Relaxed structures: BaTiRhP2

Films of BaTiRhP2 with (100) faces were cut to different thicknesses. Each has the bulk's composition, and bare surfaces. The in-plane lattice was held at the bulk's, and all atoms relaxed.

The (100) surface of BaTiRhP2 (I-4m2), 3.9 Å film, relaxed in PBEsol (VASP):
10
Lattice="3.9427 0 0 0 12.877 0 0 0 14.9713" pbc="T T F"
P 1.971 2.051 5.131
Ti 0 3.416 5.491
Ba 0 0.112 6.75
Rh 1.971 3.097 7.229
P 1.971 10.64 7.258
P 0 4.202 7.713
Rh 0 9.536 7.742
Ba 1.971 6.55 8.221
Ti 1.971 9.854 9.48
P 0 8.489 9.841

The (100) surface of BaTiRhP2 (I-4m2), 5.9 Å film, relaxed in PBEsol (VASP):
15
Lattice="3.9427 0 0 0 12.877 0 0 0 16.9426" pbc="T T F"
P 1.971 10.641 6.328
Ba 1.971 6.617 6.45
Rh 0 9.518 6.607
P 1.971 1.934 6.718
Ti 0 3.242 6.769
Rh 1.971 3.655 8.471
P 0 4.998 8.471
P 0 8.135 8.471
Ti 1.971 9.594 8.471
Ba 0 12.729 8.471
P 1.971 1.934 10.224
Ti 0 3.242 10.173
Rh 0 9.518 10.335
Ba 1.971 6.617 10.492
P 1.971 10.641 10.615

The (100) surface of BaTiRhP2 (I-4m2), 7.9 Å film, relaxed in PBEsol (VASP):
20
Lattice="3.9427 0 0 0 12.877 0 0 0 18.9139" pbc="T T F"
P 1.971 1.884 6.302
Ti 0 3.215 6.43
P 1.971 10.389 6.621
Ba 1.971 6.866 6.736
Rh 0 9.394 7.077
Ba 0 12.72 7.965
Rh 1.971 3.522 8.084
P 0 4.917 8.204
Ti 1.971 9.67 8.966
P 0 8.247 9.107
P 1.971 1.808 9.807
Ti 0 3.232 9.948
P 1.971 11.355 10.71
Rh 0 9.961 10.83
Ba 1.971 6.281 10.949
Rh 1.971 2.955 11.837
Ba 0 0.427 12.178
P 0 3.951 12.293
Ti 1.971 9.654 12.484
P 0 8.322 12.612
